Relaxed structures: SnGe2Se2Te

Films of SnGe2Se2Te were cut with (010), (100) or (110) faces. Each has the bulk's composition, and bare surfaces. Indices refer to the conventional cell of the ordered crystal (Cmc21). The in-plane lattice was held at the bulk's, and all atoms relaxed.

SnGe2Se2Te (Cmc21), relaxed in PBEsol:
{"group": "Cmc2_1", "cell": {"a": 17.4, "b": 6.052, "c": 6.015}, "sites": [["Ge", "8b", 0.1708, 0.2078, 0.539], ["Se", "8b", 0.1704, 0.2164, 0.9751], ["Sn", "4a", 0, 0.2503, 0.0004], ["Te", "4a", 0, 0.2511, 0.4918]]}

SnGe2Se2Te (Cmc21), relaxed in r2SCAN:
{"group": "Cmc2_1", "cell": {"a": 17.785, "b": 6.243, "c": 6.166}, "sites": [["Ge", "8b", 0.1653, 0.2018, 0.5487], ["Se", "8b", 0.1662, 0.1958, 0.9651], ["Sn", "4a", 0, 0.244, 0.0017], ["Te", "4a", 0, 0.2564, 0.4912]]}

The (010) surface of SnGe2Se2Te (Cmc21), 9.1 Å film, relaxed in HSE06:
36
Lattice="6.1585 0 0 0 17.7845 0 0 0 19.5628" pbc="T T F"
Sn 3.068 0 6.73
Te 6.102 0 6.666
Te 3.022 8.892 6.666
Sn 6.147 8.892 6.73
Se 2.811 2.963 7.045
Se 5.89 5.929 7.044
Se 5.89 11.855 7.044
Se 2.811 14.821 7.045
Ge 0.364 2.949 7.111
Ge 3.442 5.943 7.111
Ge 3.442 11.842 7.111
Ge 0.364 14.835 7.111
Te 3.025 0 9.782
Sn 6.133 0 9.782
Ge 3.314 2.994 9.782
Se 6.033 3.01 9.781
Ge 0.235 5.899 9.781
Se 2.954 5.883 9.782
Sn 3.054 8.892 9.781
Te 6.104 8.892 9.781
Ge 0.235 11.886 9.781
Se 2.954 11.902 9.782
Ge 3.314 14.791 9.782
Se 6.033 14.775 9.781
Ge 0.363 2.949 12.452
Se 2.81 2.963 12.518
Ge 3.443 5.943 12.452
Se 5.89 5.929 12.518
Ge 3.443 11.841 12.452
Se 5.89 11.855 12.518
Ge 0.363 14.835 12.452
Se 2.81 14.821 12.518
Sn 3.067 0 12.833
Sn 6.147 8.892 12.833
Te 6.102 0 12.897
Te 3.023 8.892 12.897

The (010) surface of SnGe2Se2Te (Cmc21), 9.1 Å film, relaxed in PBEsol:
36
Lattice="6.0154 0 0 0 17.4002 0 0 0 19.5628" pbc="T T F"
Sn 3.004 0 6.745
Te 5.96 0 6.695
Te 2.952 8.7 6.695
Sn 6.011 8.7 6.745
Se 2.811 2.964 7.044
Se 5.819 5.736 7.044
Se 5.819 11.664 7.044
Se 2.811 14.436 7.044
Ge 0.309 2.965 7.122
Ge 3.316 5.735 7.123
Ge 3.316 11.665 7.123
Ge 0.309 14.436 7.122
Te 2.935 0 9.781
Sn 5.973 0 9.782
Ge 3.189 2.95 9.782
Se 5.914 2.965 9.782
Se 2.906 5.735 9.781
Ge 0.181 5.75 9.781
Sn 2.966 8.7 9.781
Te 5.943 8.7 9.781
Ge 0.181 11.65 9.781
Se 2.906 11.665 9.781
Se 5.914 14.435 9.782
Ge 3.189 14.45 9.782
Ge 0.308 2.965 12.44
Ge 3.317 5.735 12.44
Ge 3.317 11.665 12.44
Ge 0.308 14.435 12.44
Se 2.811 2.964 12.518
Se 5.818 5.736 12.519
Se 5.818 11.664 12.519
Se 2.811 14.436 12.518
Sn 3.003 0 12.818
Sn 6.011 8.7 12.818
Te 5.959 0 12.868
Te 2.952 8.7 12.867

The (010) surface of SnGe2Se2Te (Cmc21), 9.1 Å film, relaxed in r2SCAN:
36
Lattice="6.1639 0 0 0 17.7743 0 0 0 19.5628" pbc="T T F"
Sn 3.074 0 6.727
Te 6.101 0 6.66
Te 3.019 8.887 6.667
Sn 6.156 8.887 6.718
Se 2.805 2.962 7.047
Se 5.888 5.926 7.048
Se 5.888 11.848 7.048
Se 2.805 14.812 7.047
Ge 0.362 2.948 7.106
Ge 3.444 5.94 7.109
Ge 3.444 11.834 7.109
Ge 0.362 14.827 7.106
Te 3.033 0 9.783
Sn 6.143 0 9.78
Ge 3.339 2.989 9.782
Se 6.033 3.005 9.781
Ge 0.257 5.898 9.781
Se 2.951 5.882 9.782
Sn 3.061 8.887 9.783
Te 6.115 8.887 9.779
Ge 0.257 11.876 9.781
Se 2.951 11.892 9.782
Ge 3.339 14.785 9.782
Se 6.033 14.769 9.781
Ge 0.362 2.947 12.454
Se 2.806 2.961 12.515
Ge 3.444 5.94 12.457
Se 5.887 5.925 12.516
Ge 3.444 11.835 12.457
Se 5.887 11.849 12.516
Ge 0.362 14.827 12.454
Se 2.806 14.813 12.515
Sn 3.074 0 12.845
Sn 6.156 8.887 12.836
Te 6.101 0 12.895
Te 3.019 8.887 12.902

The (100) surface of SnGe2Se2Te (Cmc21), 8.7 Å film, relaxed in HSE06:
12
Lattice="6.2586 0 0 0 6.1585 0 0 0 18.9448" pbc="T T F"
Ge 4.346 0.324 6.617
Se 4.332 2.846 6.585
Ge 1.913 3.403 6.617
Se 1.927 5.925 6.585
Te 1.505 3.03 9.472
Sn 4.635 3.074 9.472
Te 4.753 6.109 9.472
Sn 1.623 6.153 9.472
Ge 4.346 0.324 12.328
Ge 1.913 3.403 12.328
Se 4.332 2.846 12.36
Se 1.927 5.925 12.36

The (100) surface of SnGe2Se2Te (Cmc21), 8.7 Å film, relaxed in PBEsol:
12
Lattice="6.0527 0 0 0 6.0154 0 0 0 18.9448" pbc="T T F"
Ge 4.222 0.283 6.64
Se 4.292 2.817 6.605
Ge 1.831 3.29 6.64
Se 1.76 5.824 6.605
Te 1.48 2.96 9.472
Sn 4.517 2.996 9.472
Sn 1.536 6.004 9.472
Te 4.573 5.968 9.472
Ge 4.222 0.283 12.304
Se 4.292 2.817 12.34
Ge 1.831 3.29 12.304
Se 1.76 5.824 12.34

The (100) surface of SnGe2Se2Te (Cmc21), 8.7 Å film, relaxed in r2SCAN:
12
Lattice="6.2411 0 0 0 6.1639 0 0 0 18.9448" pbc="T T F"
Ge 4.341 0.326 6.612
Se 4.324 2.844 6.587
Ge 1.9 3.408 6.612
Se 1.917 5.926 6.587
Te 1.502 3.034 9.472
Sn 4.636 3.08 9.472
Te 4.739 6.116 9.472
Sn 1.605 6.162 9.472
Ge 4.341 0.326 12.333
Ge 1.9 3.408 12.333
Se 4.324 2.844 12.358
Se 1.917 5.926 12.358

The (110) surface of SnGe2Se2Te (Cmc21), 11.4 Å film, relaxed in HSE06:
24
Lattice="6.1585 0 0 0 9.4267 0 0 0 23.1379" pbc="T T F"
Ge 3.371 4.607 6.55
Se 5.952 4.523 6.643
Te 3.035 7.349 6.874
Sn 0.026 7.221 7.09
Ge 3.366 1.258 8.255
Se 5.949 1.2 8.369
Se 2.878 3.787 8.923
Ge 0.252 3.724 8.986
Sn 3.089 7.014 9.88
Te 6.115 6.925 10.059
Se 2.882 0.325 10.542
Ge 0.291 0.258 10.679
Ge 3.37 3.065 12.459
Se 5.961 2.999 12.596
Te 3.035 5.826 13.079
Sn 0.01 5.737 13.258
Ge 3.331 9.027 14.152
Se 5.957 8.963 14.215
Se 2.87 2.123 14.768
Ge 0.286 2.066 14.883
Sn 3.105 5.529 16.048
Te 6.114 5.402 16.264
Se 2.873 8.227 16.495
Ge 0.292 8.144 16.588

The (110) surface of SnGe2Se2Te (Cmc21), 11.4 Å film, relaxed in PBEsol:
24
Lattice="6.0154 0 0 0 9.2114 0 0 0 23.1379" pbc="T T F"
Se 5.82 4.65 6.688
Ge 3.281 4.77 6.729
Te 2.986 7.569 7.036
Sn 0.012 7.384 7.251
Ge 3.289 1.176 8.5
Se 5.839 1.177 8.484
Ge 0.209 3.831 9.055
Se 2.834 3.906 9.109
Sn 2.997 6.782 9.998
Te 5.967 6.72 10.161
Ge 0.244 0.338 10.872
Se 2.863 0.365 10.87
Ge 3.252 2.91 12.266
Se 5.87 2.883 12.267
Te 2.959 5.739 12.977
Sn 6.005 5.677 13.14
Se 5.842 8.554 14.029
Ge 3.217 8.628 14.083
Ge 0.281 2.072 14.638
Se 2.831 2.071 14.654
Sn 3.019 5.075 15.887
Te 5.994 4.891 16.102
Ge 0.274 7.689 16.409
Se 2.812 7.809 16.45

The (110) surface of SnGe2Se2Te (Cmc21), 11.4 Å film, relaxed in r2SCAN:
24
Lattice="6.1639 0 0 0 9.419 0 0 0 23.1379" pbc="T T F"
Ge 3.379 4.587 6.555
Se 5.954 4.516 6.659
Te 3.033 7.33 6.866
Sn 0.026 7.217 7.089
Ge 3.373 1.263 8.267
Se 5.949 1.202 8.386
Se 2.878 3.784 8.942
Ge 0.258 3.718 9.007
Sn 3.092 7.005 9.888
Te 6.117 6.918 10.071
Se 2.883 0.323 10.556
Ge 0.296 0.257 10.698
Ge 3.378 3.064 12.439
Se 5.965 2.998 12.582
Te 3.035 5.822 13.067
Sn 0.01 5.735 13.25
Ge 3.339 9.022 14.131
Se 5.96 8.956 14.196
Se 2.868 2.119 14.751
Ge 0.291 2.058 14.871
Sn 3.108 5.523 16.049
Te 6.115 5.41 16.272
Se 2.872 8.224 16.479
Ge 0.297 8.153 16.583
